Relaxed structures: Ag5Cu3

In Ag5Cu3, one Cu atom in 12 (site 2 of 2) was replaced by Li, Mn or Au. All runs used one cell of 32 atoms, in which the atoms and the lattice relaxed.

Ag5Cu3 (Pmm2), relaxed in PBEsol:
{"group": "Pmm2", "cell": {"a": 2.816, "b": 5.691, "c": 7.35}, "sites": [["Ag", "1c", 0.5, 0, 0.4722], ["Ag", "1d", 0.5, 0.5, 0.015], ["Ag", "1d", 0.5, 0.5, 0.4514], ["Ag", "2g", 0, 0.2495, 0.7446], ["Cu", "1c", 0.5, 0, 0.9972], ["Cu", "2g", 0, 0.2217, 0.2214]]}

Li substituting for Cu (site 2 of 2) in Ag5Cu3 (Pmm2), 1 in 12, relaxed in PBEsol:
32
Lattice="-5.6434 5.6845 0.0064 -5.6434 -5.6845 -0.0064 5.6434 0.0082 7.3526" pbc="T T T"
Ag -5.649 -2.846 0.114
Ag -2.816 -2.846 0.114
Ag -5.642 2.84 0.098
Ag -2.823 2.84 0.098
Cu -7.057 -1.261 1.63
Cu -4.233 -1.262 1.632
Cu -1.409 -1.261 1.63
Cu -7.019 1.262 1.628
Cu -4.233 1.266 1.63
Cu -1.446 1.262 1.628
Cu -4.233 4.409 1.621
Li -4.233 -4.368 1.651
Ag -5.658 -2.827 3.328
Ag -2.807 -2.827 3.328
Ag -5.637 2.845 3.331
Ag -2.829 2.845 3.331
Ag -8.465 0.005 3.453
Ag -5.638 0.008 3.479
Ag -2.827 0.008 3.479
Ag 0 0.005 3.453
Ag 1.411 1.423 5.449
Ag -1.412 -4.265 5.469
Ag -4.233 -1.407 5.478
Ag -1.403 -1.413 5.467
Ag 1.411 -1.414 5.471
Ag -4.233 1.417 5.509
Ag -1.41 1.42 5.475
Ag -1.419 4.271 5.473
Cu -2.792 -0.007 7.329
Cu 0.012 0.005 7.327
Cu 2.809 0.005 7.327
Cu -0.03 5.677 7.335

Li substituting for Cu (site 2 of 2) in Ag5Cu3 (Pmm2), 1 in 12, relaxed in r2SCAN:
32
Lattice="-5.6972 5.7559 0.0069 -5.6972 -5.7559 -0.0069 5.6972 0.0088 7.4082" pbc="T T T"
Ag -5.705 -2.88 0.128
Ag -2.841 -2.88 0.128
Ag -5.695 2.876 0.115
Ag -2.851 2.876 0.115
Cu -7.123 -1.261 1.635
Cu -4.273 -1.269 1.637
Cu -1.423 -1.261 1.635
Cu -7.085 1.263 1.63
Cu -4.273 1.263 1.631
Cu -1.46 1.263 1.63
Cu -4.273 4.484 1.621
Li -4.273 -4.43 1.654
Ag -5.715 -2.861 3.34
Ag -2.831 -2.861 3.34
Ag -5.689 2.881 3.335
Ag -2.857 2.881 3.335
Ag -8.546 0.005 3.475
Ag -5.691 0.01 3.504
Ag -2.855 0.01 3.504
Ag 0 0.005 3.475
Ag -1.425 -4.319 5.517
Ag -4.273 -1.422 5.53
Ag -1.416 -1.43 5.513
Ag 1.424 -1.431 5.517
Ag -1.423 1.436 5.524
Ag 1.424 1.44 5.495
Ag -1.432 4.326 5.52
Ag -4.273 1.433 5.564
Cu -2.814 -0.008 7.393
Cu 0.013 0.004 7.391
Cu 2.835 0.004 7.391
Cu 5.662 -0.008 7.393

Mn substituting for Cu (site 2 of 2) in Ag5Cu3 (Pmm2), 1 in 12, spin-polarized, relaxed in PBEsol:
32
Lattice="-5.6324 5.6718 -0.0034 -5.6324 -5.6718 0.0034 5.6324 -0.0043 7.4187" pbc="T T T"
Ag -5.653 -2.802 0.071
Ag -2.795 -2.802 0.071
Ag -5.629 2.828 0.103
Ag -2.819 2.828 0.103
Mn -4.224 -4.381 1.637
Cu -4.224 1.25 1.639
Cu -7.059 1.268 1.643
Cu -1.39 1.268 1.643
Cu -4.224 4.402 1.643
Cu -7.044 -1.264 1.653
Cu -4.224 -1.292 1.653
Cu -1.404 -1.264 1.653
Ag -5.647 -2.824 3.392
Ag -2.801 -2.824 3.392
Ag -5.626 2.825 3.35
Ag -2.822 2.825 3.35
Ag -8.44 -0.013 3.516
Ag -5.627 0.006 3.497
Ag -2.821 0.006 3.497
Ag -0.008 -0.013 3.516
Ag -1.408 -4.264 5.525
Ag -4.224 -1.416 5.526
Ag -1.414 -1.414 5.513
Ag 1.408 -1.415 5.514
Ag -4.224 1.405 5.539
Ag -1.408 1.408 5.521
Ag 1.408 1.406 5.524
Ag -1.402 4.258 5.51
Cu -2.795 -0.024 7.387
Cu 0 -0.006 7.405
Cu 2.816 -0.006 7.405
Cu -0.022 5.648 7.384

Mn substituting for Cu (site 2 of 2) in Ag5Cu3 (Pmm2), 1 in 12, spin-polarized, relaxed in r2SCAN:
32
Lattice="-5.6951 5.7606 -0.0035 -5.6951 -5.7606 0.0035 5.6951 -0.0045 7.4542" pbc="T T T"
Ag -5.725 -2.831 0.085
Ag -2.818 -2.831 0.085
Ag -5.691 2.87 0.119
Ag -2.852 2.87 0.119
Mn -4.271 -4.457 1.632
Cu -7.131 1.271 1.639
Cu -4.271 1.252 1.635
Cu -1.411 1.271 1.639
Cu -4.271 4.477 1.638
Cu -7.126 -1.265 1.657
Cu -4.271 -1.292 1.653
Cu -1.416 -1.265 1.657
Ag -5.687 2.867 3.346
Ag -2.855 2.867 3.346
Ag -5.716 -2.861 3.393
Ag -2.827 -2.861 3.393
Ag -8.531 -0.017 3.535
Ag -5.688 0.01 3.513
Ag -2.855 0.01 3.513
Ag -0.011 -0.017 3.535
Ag -1.43 -1.439 5.54
Ag 1.424 -1.434 5.548
Ag -1.417 4.321 5.536
Ag -1.424 -4.335 5.561
Ag -4.271 -1.435 5.562
Ag -4.271 1.425 5.59
Ag -1.424 1.426 5.558
Ag 1.424 1.429 5.554
Cu -2.808 -0.04 7.424
Cu -0.001 -0.008 7.45
Cu 2.849 -0.008 7.45
Cu -0.039 5.721 7.421

Au substituting for Cu (site 2 of 2) in Ag5Cu3 (Pmm2), 1 in 12, relaxed in PBEsol:
32
Lattice="-5.6187 5.6474 -0.0098 -5.6187 -5.6474 0.0098 5.6187 -0.0123 7.5253" pbc="T T T"
Ag -5.655 -2.751 0.032
Ag -2.774 -2.751 0.032
Ag -5.618 2.818 0.084
Ag -2.81 2.818 0.084
Au -4.214 -4.371 1.644
Cu -7.017 -1.276 1.696
Cu -4.214 -1.279 1.677
Cu -1.411 -1.276 1.696
Cu -7.024 1.276 1.669
Cu -4.214 1.263 1.662
Cu -1.404 1.276 1.669
Cu -4.214 4.321 1.678
Ag -5.615 2.806 3.414
Ag -2.813 2.806 3.414
Ag -5.637 -2.805 3.478
Ag -2.791 -2.805 3.478
Ag -5.608 0.005 3.544
Ag -2.82 0.005 3.544
Ag -8.404 -0.03 3.585
Ag -0.024 -0.03 3.585
Ag -1.404 -4.253 5.607
Ag -4.214 -1.408 5.614
Ag -1.415 -1.412 5.578
Ag 1.405 -1.407 5.585
Ag -4.214 1.389 5.616
Ag -1.406 1.394 5.597
Ag 1.405 1.391 5.61
Ag -1.395 4.236 5.568
Cu -2.735 -0.062 7.477
Cu -0.005 -0.009 7.517
Cu 2.815 -0.009 7.517
Cu -0.074 5.585 7.467

Au substituting for Cu (site 2 of 2) in Ag5Cu3 (Pmm2), 1 in 12, relaxed in r2SCAN:
32
Lattice="-5.6829 5.7517 -0.0103 -5.6829 -5.7517 0.0103 5.6829 -0.0132 7.5275" pbc="T T T"
Ag -5.721 -2.791 0.054
Ag -2.803 -2.791 0.054
Ag -5.683 2.87 0.111
Ag -2.841 2.87 0.111
Au -4.262 -4.472 1.627
Cu -4.262 1.264 1.646
Cu -7.096 -1.276 1.691
Cu -4.262 -1.274 1.667
Cu -1.428 -1.276 1.691
Cu -7.107 1.276 1.656
Cu -1.418 1.276 1.656
Cu -4.262 4.423 1.666
Ag -5.679 2.856 3.384
Ag -2.845 2.856 3.384
Ag -5.701 -2.853 3.455
Ag -2.823 -2.853 3.455
Ag -5.672 0.009 3.545
Ag -2.853 0.009 3.545
Ag -8.499 -0.032 3.589
Ag -0.025 -0.032 3.589
Ag -1.42 -4.333 5.62
Ag -4.262 -1.435 5.625
Ag -1.432 -1.442 5.583
Ag 1.421 -1.434 5.594
Ag -4.262 1.412 5.631
Ag -1.422 1.419 5.61
Ag 1.421 1.414 5.627
Ag -1.409 4.31 5.573
Cu -2.755 -0.075 7.485
Cu -0.011 -0.012 7.527
Cu 2.852 -0.012 7.527
Cu -0.086 5.676 7.475
